Relaxed structures: MgCd3S3Se

One point defect at a time was put into MgCd3S3Se: S vacancy (next to 4 Cd); Cd vacancy (next to 2 S and 2 Se). The perfect cell has 48 atoms. Its lattice was held, and the atoms relaxed.

MgCd3S3Se (Cm), relaxed in r2SCAN:
{"group": "Cm", "cell": {"a": 13.833, "b": 4.164, "c": 7.197, "beta": 100.08}, "sites": [["Cd", "2a", 0.2485, 0, 0.7487], ["Cd", "2a", 0.4962, 0.5, 0.9933], ["Cd", "2a", 0.4967, 0, 0.5044], ["Mg", "2a", 0.2583, 0.5, 0.2538], ["S", "2a", 0.0612, 0, 0.686], ["S", "2a", 0.3096, 0.5, 0.942], ["S", "2a", 0.3098, 0, 0.4311], ["Se", "2a", 0.0697, 0.5, 0.1908]]}

MgCd3S3Se (Cm), relaxed in r2SCAN+rVV10:
{"group": "Cm", "cell": {"a": 13.783, "b": 4.147, "c": 7.162, "beta": 100.09}, "sites": [["Cd", "2a", 0.2484, 0, 0.7486], ["Cd", "2a", 0.496, 0.5, 0.9933], ["Cd", "2a", 0.4966, 0, 0.5044], ["Mg", "2a", 0.2584, 0.5, 0.2539], ["S", "2a", 0.0613, 0, 0.686], ["S", "2a", 0.3095, 0.5, 0.9418], ["S", "2a", 0.3098, 0, 0.4311], ["Se", "2a", 0.0699, 0.5, 0.1908]]}

A neutral S vacancy (next to 4 Cd) in MgCd3S3Se (Cm), 48-atom cell, relaxed in r2SCAN:
47
Lattice="5.6581 6.2462 7.0852 5.6581 -6.2462 7.0852 8.1752 6.2462 -7.0872" pbc="T T T"
Cd 7.633 4.641 -3.89
S 10.091 4.193 -3.073
S 10.093 8.3 -3.071
Mg 10.599 2.095 -1.831
Mg 10.622 6.245 -1.79
Se 6.282 4.256 -1.553
Cd 6.914 2.189 -0.051
Cd 6.979 6.244 0.047
Cd 13.882 4.128 0.064
Cd 13.881 8.364 0.065
S 9.46 2.138 0.385
S 9.516 6.247 0.438
S 2.493 0 0.452
Cd 13.684 0.002 0.651
Cd 9.595 0 1.646
Cd 3.194 2.067 1.782
Cd 10.15 4.185 1.835
Cd 10.151 8.308 1.836
S 5.719 2.143 2.213
S 12.653 4.033 2.286
S 12.653 8.46 2.288
Cd 13.293 1.611 3.2
Cd 6.282 -0.001 3.474
Cd 13.24 6.246 3.491
Cd 6.31 4.205 3.629
S 8.813 0 4.018
S 15.747 6.246 4.015
S 8.835 4.171 4.053
S 8.835 8.322 4.053
Mg 9.374 -2.088 5.279
Mg 9.371 2.089 5.278
Mg 16.26 4.152 5.255
Mg 9.283 6.247 5.342
Se 11.937 1.987 5.534
Se 11.843 6.245 5.75
Se 4.978 0 5.758
Se 4.932 -4.298 5.895
Se 4.934 4.299 5.897
Cd 12.574 4.054 7.031
S 8.252 -2.088 7.478
S 8.252 2.088 7.478
S 15.119 4.108 7.47
Cd 8.831 0 8.848
Cd 8.853 4.179 8.867
S 11.349 0 9.314
S 11.378 4.104 9.296
Cd 11.969 2.042 10.713

A neutral S vacancy (next to 4 Cd) in MgCd3S3Se (Cm), 48-atom cell, relaxed in PBEsol:
47
Lattice="5.6097 6.2093 7.0329 5.6093 -6.2092 7.0332 8.1103 6.2097 -7.0392" pbc="T T T"
Cd 7.568 4.614 -3.867
S 10 4.169 -3.072
S 10.001 8.25 -3.072
Mg 10.51 2.083 -1.827
Mg 10.529 6.209 -1.784
Se 6.248 4.233 -1.541
Cd 6.865 2.174 -0.046
Cd 13.762 4.104 0.064
Cd 6.921 6.209 0.053
Cd 13.762 8.315 0.065
S 9.385 2.129 0.39
S 9.435 6.21 0.445
S 2.462 0 0.463
Cd 13.569 0.001 0.654
Cd 9.539 0 1.629
Cd 3.169 2.054 1.765
Cd 10.067 4.161 1.817
Cd 10.068 8.258 1.817
S 5.67 2.13 2.196
S 12.545 4.007 2.271
S 12.546 8.413 2.271
Cd 13.178 1.598 3.168
Cd 6.236 0 3.438
Cd 13.125 6.209 3.457
Cd 6.254 4.18 3.595
S 8.742 0 3.976
S 8.756 4.146 4.006
S 15.611 6.21 3.964
S 8.756 8.273 4.006
Mg 9.292 -2.077 5.241
Mg 9.291 2.078 5.241
Mg 16.121 4.127 5.206
Mg 9.195 6.21 5.301
Se 11.856 1.976 5.493
Se 4.951 0 5.715
Se 11.754 6.209 5.709
Se 4.905 -4.281 5.86
Se 4.906 4.281 5.861
Cd 12.475 4.035 6.986
S 8.174 -2.078 7.438
S 8.174 2.078 7.438
S 14.995 4.08 7.423
Cd 8.753 0 8.777
Cd 8.779 4.155 8.798
S 11.248 0 9.246
S 11.279 4.079 9.228
Cd 11.864 2.03 10.628

A neutral S vacancy (next to 4 Cd) in MgCd3S3Se (Cm), 48-atom cell, relaxed in r2SCAN+rVV10:
47
Lattice="5.6378 6.2206 7.0511 5.6378 -6.2206 7.0511 8.1453 6.2206 -7.0526" pbc="T T T"
Cd 7.587 4.638 -3.881
S 10.037 4.179 -3.064
S 10.039 8.263 -3.063
Mg 10.555 2.092 -1.828
Mg 10.58 6.22 -1.785
Se 6.264 4.238 -1.548
Cd 6.903 2.18 -0.049
Cd 6.957 6.22 0.049
Cd 13.833 4.114 0.065
Cd 13.832 8.327 0.067
S 2.461 0 0.447
S 9.437 2.13 0.387
S 9.485 6.221 0.436
Cd 13.609 0.001 0.646
Cd 9.619 0 1.647
Cd 3.181 2.053 1.773
Cd 10.119 4.17 1.829
Cd 10.12 8.271 1.83
S 5.698 2.135 2.201
S 12.611 4.012 2.282
S 12.612 8.43 2.285
Cd 13.227 1.588 3.173
Cd 6.273 0 3.45
Cd 13.188 6.219 3.478
Cd 6.287 4.187 3.614
S 8.793 0 4
S 8.802 4.154 4.033
S 15.687 6.22 3.997
S 8.803 8.288 4.033
Mg 16.194 4.129 5.224
Mg 9.344 -2.081 5.256
Mg 9.342 2.081 5.255
Mg 9.243 6.221 5.32
Se 11.9 1.982 5.505
Se 4.961 0 5.724
Se 11.795 6.22 5.73
Se 4.909 -4.28 5.868
Se 4.91 4.281 5.869
Cd 12.541 4.039 7.002
S 8.223 -2.081 7.444
S 8.222 2.081 7.444
S 15.075 4.089 7.439
Cd 8.798 0 8.807
Cd 8.818 4.167 8.824
S 11.307 0 9.27
S 11.335 4.086 9.251
Cd 11.925 2.034 10.664

A neutral Cd vacancy (next to 2 S and 2 Se) in MgCd3S3Se (Cm), 48-atom cell, spin-polarized, relaxed in r2SCAN:
47
Lattice="5.6581 6.2462 7.0852 5.6581 -6.2462 7.0852 8.1752 6.2462 -7.0872" pbc="T T T"
Cd 7.631 4.233 -3.674
S 10.119 4.151 -3.044
S 10.119 8.341 -3.044
Mg 10.577 2.058 -1.778
Mg 10.593 6.246 -1.798
Se 6.223 4.171 -1.411
Cd 6.964 6.246 0.027
Cd 6.946 2.107 0.069
S 2.468 0 0.4
S 9.461 2.081 0.424
S 9.481 6.246 0.411
Cd 3.13 2.005 1.735
Cd 10.137 0 1.786
Cd 10.075 4.163 1.788
Cd 10.075 8.329 1.788
S 12.653 0 2.035
S 12.596 4.16 2.223
S 12.596 8.332 2.223
S 5.655 2.122 2.266
Cd 13.289 2.013 3.411
Cd 6.343 0 3.487
Cd 13.235 6.246 3.527
Cd 6.322 4.212 3.577
S 8.836 0 4.017
S 8.827 4.173 4.038
S 15.734 6.246 4.022
S 8.827 8.319 4.038
Mg 9.327 -2.083 5.278
Mg 9.327 2.083 5.278
Mg 16.235 4.188 5.307
Mg 9.281 6.246 5.357
Se 11.881 2.075 5.675
Se 4.949 -4.349 5.833
Se 4.967 0 5.753
Se 4.949 4.349 5.833
Se 11.842 6.246 5.768
Cd 5.707 -2.163 7.127
Cd 5.707 2.163 7.127
Cd 12.604 4.14 7.154
S 8.225 -2.094 7.489
S 8.225 2.094 7.489
S 15.119 4.165 7.509
Cd 8.788 4.241 8.82
Cd 8.795 0 8.85
S 11.321 0 9.288
S 11.313 4.124 9.351
Cd 11.98 2.035 10.662

A neutral Cd vacancy (next to 2 S and 2 Se) in MgCd3S3Se (Cm), 48-atom cell, spin-polarized, relaxed in PBEsol (doubtful):
47
Lattice="5.6097 6.2093 7.0329 5.6093 -6.2092 7.0332 8.1103 6.2097 -7.0392" pbc="T T T"
Cd 7.56 4.217 -3.647
S 10.032 4.124 -3.047
S 10.032 8.296 -3.047
Mg 10.55 2.05 -1.775
Mg 10.498 6.21 -1.803
Se 6.18 4.144 -1.387
Cd 6.907 6.21 0.044
Cd 6.905 2.087 0.072
S 2.424 0 0.408
S 9.397 2.061 0.421
S 9.402 6.21 0.416
Cd 3.108 1.992 1.717
Cd 10.092 0 1.776
Cd 9.986 4.133 1.769
Cd 9.986 8.287 1.769
S 12.579 0 2.009
S 5.611 2.104 2.24
S 12.49 4.13 2.195
S 12.49 8.289 2.195
Cd 13.169 1.992 3.386
Cd 6.284 0 3.46
Cd 13.133 6.21 3.48
Cd 6.213 4.175 3.582
S 8.762 0 3.965
S 8.727 4.147 3.98
S 15.606 6.21 3.972
S 8.727 8.271 3.98
Mg 9.231 -2.077 5.233
Mg 9.232 2.077 5.233
Mg 16.159 4.16 5.258
Mg 9.174 6.209 5.302
Se 11.79 2.066 5.646
Se 4.941 0 5.726
Se 11.752 6.21 5.712
Se 4.955 -4.431 5.852
Se 4.956 4.432 5.852
Cd 5.637 -2.197 7.048
Cd 5.637 2.197 7.047
Cd 12.515 4.123 7.105
S 8.135 -2.087 7.443
S 8.135 2.087 7.443
S 15.007 4.149 7.454
Cd 8.717 4.217 8.749
Cd 8.71 0 8.775
S 11.213 0 9.227
S 11.221 4.105 9.273
Cd 11.822 2.034 10.615

A neutral Cd vacancy (next to 2 S and 2 Se) in MgCd3S3Se (Cm), 48-atom cell, spin-polarized, relaxed in r2SCAN+rVV10:
47
Lattice="5.6378 6.2206 7.0511 5.6378 -6.2206 7.0511 8.1453 6.2206 -7.0526" pbc="T T T"
Cd 7.616 4.22 -3.662
S 10.093 4.13 -3.025
S 10.093 8.312 -3.025
Mg 10.561 2.043 -1.768
Mg 10.564 6.221 -1.79
Se 6.202 4.155 -1.411
Cd 6.942 6.221 0.032
Cd 6.924 2.1 0.07
S 2.42 0 0.399
S 9.43 2.069 0.421
S 9.448 6.221 0.41
Cd 3.118 1.994 1.723
Cd 10.127 0 1.777
Cd 10.035 4.144 1.783
Cd 10.035 8.297 1.783
S 12.639 0 1.998
S 12.548 4.14 2.209
S 12.548 8.302 2.209
S 5.632 2.117 2.255
Cd 13.254 2.001 3.389
Cd 6.323 0 3.468
Cd 13.182 6.221 3.508
Cd 6.274 4.197 3.581
S 8.812 0 3.989
S 8.783 4.156 4.016
S 15.671 6.221 3.999
S 8.783 8.285 4.016
Mg 9.291 -2.076 5.247
Mg 9.291 2.076 5.247
Mg 16.199 4.177 5.284
Mg 9.225 6.221 5.331
Se 11.84 2.065 5.64
Se 4.959 0 5.732
Se 11.784 6.221 5.742
Se 4.944 -4.402 5.845
Se 4.944 4.402 5.845
Cd 5.68 -2.179 7.078
Cd 5.68 2.179 7.078
Cd 12.562 4.121 7.122
S 8.191 -2.09 7.448
S 8.191 2.09 7.448
S 15.067 4.152 7.472
Cd 8.752 0 8.801
Cd 8.756 4.227 8.774
S 11.27 0 9.241
S 11.27 4.104 9.306
Cd 11.912 2.024 10.632
